Relaxed structures: Ti3VWC5

In Ti3VWC5, one C atom in 20 (site 4 of 5) was replaced by B or P. All runs used one cell of 40 atoms, in which the atoms and the lattice relaxed.

Ti3VWC5 (R3m), relaxed in HSE06:
{"group": "R3m", "cell": {"a": 3.02, "c": 37.021}, "sites": [["C", "3a", 0, 0, 0.001], ["C", "3a", 0, 0, 0.1993], ["C", "3a", 0, 0, 0.4018], ["C", "3a", 0, 0, 0.6], ["C", "3a", 0, 0, 0.7976], ["Ti", "3a", 0, 0, 0.3008], ["Ti", "3a", 0, 0, 0.7011], ["Ti", "3a", 0, 0, 0.9003], ["V", "3a", 0, 0, 0.0998], ["W", "3a", 0, 0, 0.4984]]}

B substituting for C (site 4 of 5) in Ti3VWC5 (R3m), 1 in 20, relaxed in r2SCAN:
{"group": "R3m", "cell": {"a": 6.086, "c": 37.263}, "sites": [["B", "3a", 0, 0, 0.7025], ["C", "3a", 0, 0, 0.0992], ["C", "3a", 0, 0, 0.2998], ["C", "3a", 0, 0, 0.4991], ["C", "3a", 0, 0, 0.9], ["C", "9b", 0.0001, 0.5001, 0.0981], ["C", "9b", 0.0005, 0.5003, 0.4991], ["C", "9b", 0.0011, 0.5005, 0.7022], ["C", "9b", 0.1667, 0.3334, 0.6344], ["C", "9b", 0.1669, 0.3338, 0.2333], ["Ti", "3a", 0, 0, 0.1992], ["Ti", "3a", 0, 0, 0.5997], ["Ti", "3a", 0, 0, 0.7985], ["Ti", "9b", 0.1667, 0.3334, 0.9329], ["Ti", "9b", 0.1668, 0.3335, 0.5325], ["Ti", "9b", 0.1671, 0.3341, 0.1324], ["V", "3a", 0, 0, 0.4001], ["V", "9b", 0.1727, 0.3454, 0.7338], ["W", "3a", 0, 0, 0.0016], ["W", "9b", 0.007, 0.5035, 0.0013]]}

B substituting for C (site 4 of 5) in Ti3VWC5 (R3m), 1 in 20, relaxed in PBEsol:
{"group": "R3m", "cell": {"a": 6.046, "c": 37.001}, "sites": [["B", "3a", 0, 0, 0.7972], ["C", "3a", 0, 0, 0.0009], ["C", "3a", 0, 0, 0.2005], ["C", "3a", 0, 0, 0.4006], ["C", "3a", 0, 0, 0.6002], ["C", "9b", 0.0001, 0.5, 0.4018], ["C", "9b", 0.0004, 0.5002, 0.6001], ["C", "9b", 0.1668, 0.3335, 0.5325], ["C", "9b", 0.167, 0.3339, 0.3342], ["C", "9b", 0.1671, 0.3341, 0.1309], ["Ti", "3a", 0, 0, 0.3009], ["Ti", "3a", 0, 0, 0.7015], ["Ti", "3a", 0, 0, 0.9004], ["Ti", "9b", 0.0002, 0.5001, 0.3008], ["Ti", "9b", 0.001, 0.5005, 0.7009], ["Ti", "9b", 0.1667, 0.3333, 0.2338], ["V", "3a", 0, 0, 0.0997], ["V", "9b", 0.0135, 0.5068, 0.0992], ["W", "3a", 0, 0, 0.4984], ["W", "9b", 0.1705, 0.3409, 0.8322]]}

B substituting for C (site 4 of 5) in Ti3VWC5 (R3m), 1 in 20, relaxed in HSE06:
{"group": "R3m", "cell": {"a": 6.056, "c": 36.986}, "sites": [["B", "3a", 0, 0, 0.7972], ["C", "3a", 0, 0, 0.001], ["C", "3a", 0, 0, 0.2014], ["C", "3a", 0, 0, 0.4004], ["C", "3a", 0, 0, 0.6001], ["C", "9b", 0.0009, 0.5005, 0.4021], ["C", "9b", 0.0011, 0.5005, 0.6], ["C", "9b", 0.1667, 0.3334, 0.532], ["C", "9b", 0.167, 0.334, 0.3343], ["C", "9b", 0.1678, 0.3355, 0.1305], ["Ti", "3a", 0, 0, 0.301], ["Ti", "3a", 0, 0, 0.7018], ["Ti", "3a", 0, 0, 0.8998], ["Ti", "9b", 0.0001, 0.5, 0.3008], ["Ti", "9b", 0.0007, 0.5003, 0.7013], ["Ti", "9b", 0.0009, 0.5005, 0.9003], ["V", "3a", 0, 0, 0.1009], ["V", "9b", 0.0139, 0.5069, 0.0998], ["W", "3a", 0, 0, 0.4981], ["W", "9b", 0.1748, 0.3497, 0.8316]]}

P substituting for C (site 4 of 5) in Ti3VWC5 (R3m), 1 in 20, relaxed in r2SCAN:
{"group": "R3m", "cell": {"a": 6.119, "c": 37.712}, "sites": [["C", "3a", 0, 0, 0.1013], ["C", "3a", 0, 0, 0.2941], ["C", "3a", 0, 0, 0.4994], ["C", "3a", 0, 0, 0.8994], ["C", "9b", 0.0003, 0.5001, 0.3011], ["C", "9b", 0.0004, 0.5002, 0.4997], ["C", "9b", 0.0016, 0.5008, 0.7024], ["C", "9b", 0.167, 0.334, 0.4324], ["C", "9b", 0.1679, 0.3359, 0.2328], ["P", "3a", 0, 0, 0.7018], ["Ti", "3a", 0, 0, 0.1988], ["Ti", "3a", 0, 0, 0.5995], ["Ti", "3a", 0, 0, 0.7995], ["Ti", "9b", 0.0001, 0.5, 0.1992], ["Ti", "9b", 0.167, 0.334, 0.932], ["Ti", "9b", 0.168, 0.3359, 0.1332], ["V", "3a", 0, 0, 0.3991], ["V", "9b", 0.1794, 0.3587, 0.7372], ["W", "3a", 0, 0, 0.0024], ["W", "9b", 0.0393, 0.5196, 0.9981]]}

P substituting for C (site 4 of 5) in Ti3VWC5 (R3m), 1 in 20, relaxed in PBEsol:
{"group": "R3m", "cell": {"a": 6.08, "c": 37.399}, "sites": [["C", "3a", 0, 0, 0.3994], ["C", "3a", 0, 0, 0.6018], ["C", "3a", 0, 0, 0.7943], ["C", "3a", 0, 0, 0.9994], ["C", "9b", 0.0006, 0.5003, 0.9996], ["C", "9b", 0.0007, 0.5003, 0.8009], ["C", "9b", 0.0014, 0.5007, 0.2025], ["C", "9b", 0.1669, 0.3338, 0.9323], ["C", "9b", 0.1677, 0.3355, 0.7327], ["P", "3a", 0, 0, 0.2025], ["Ti", "3a", 0, 0, 0.0993], ["Ti", "3a", 0, 0, 0.2994], ["Ti", "3a", 0, 0, 0.6989], ["Ti", "9b", 0.1667, 0.3334, 0.0325], ["Ti", "9b", 0.1668, 0.3337, 0.432], ["Ti", "9b", 0.168, 0.3359, 0.6333], ["V", "3a", 0, 0, 0.8993], ["V", "9b", 0.1804, 0.3608, 0.2372], ["W", "3a", 0, 0, 0.5024], ["W", "9b", 0.0361, 0.518, 0.4981]]}

P substituting for C (site 4 of 5) in Ti3VWC5 (R3m), 1 in 20, relaxed in HSE06:
{"group": "R3m", "cell": {"a": 6.082, "c": 37.515}, "sites": [["C", "3a", 0, 0, 0.0006], ["C", "3a", 0, 0, 0.2061], ["C", "3a", 0, 0, 0.3984], ["C", "3a", 0, 0, 0.6006], ["C", "9b", 0.0008, 0.5004, 0.4011], ["C", "9b", 0.0027, 0.5013, 0.6006], ["C", "9b", 0.1669, 0.3338, 0.5324], ["C", "9b", 0.1669, 0.3338, 0.3336], ["C", "9b", 0.1672, 0.3343, 0.1306], ["P", "3a", 0, 0, 0.7978], ["Ti", "3a", 0, 0, 0.3013], ["Ti", "3a", 0, 0, 0.7006], ["Ti", "3a", 0, 0, 0.9006], ["Ti", "9b", 0.0006, 0.5003, 0.9012], ["Ti", "9b", 0.0025, 0.5013, 0.7003], ["Ti", "9b", 0.1667, 0.3334, 0.6342], ["V", "3a", 0, 0, 0.1014], ["V", "9b", 0.0275, 0.5138, 0.0959], ["W", "3a", 0, 0, 0.4971], ["W", "9b", 0.1863, 0.3726, 0.8354]]}
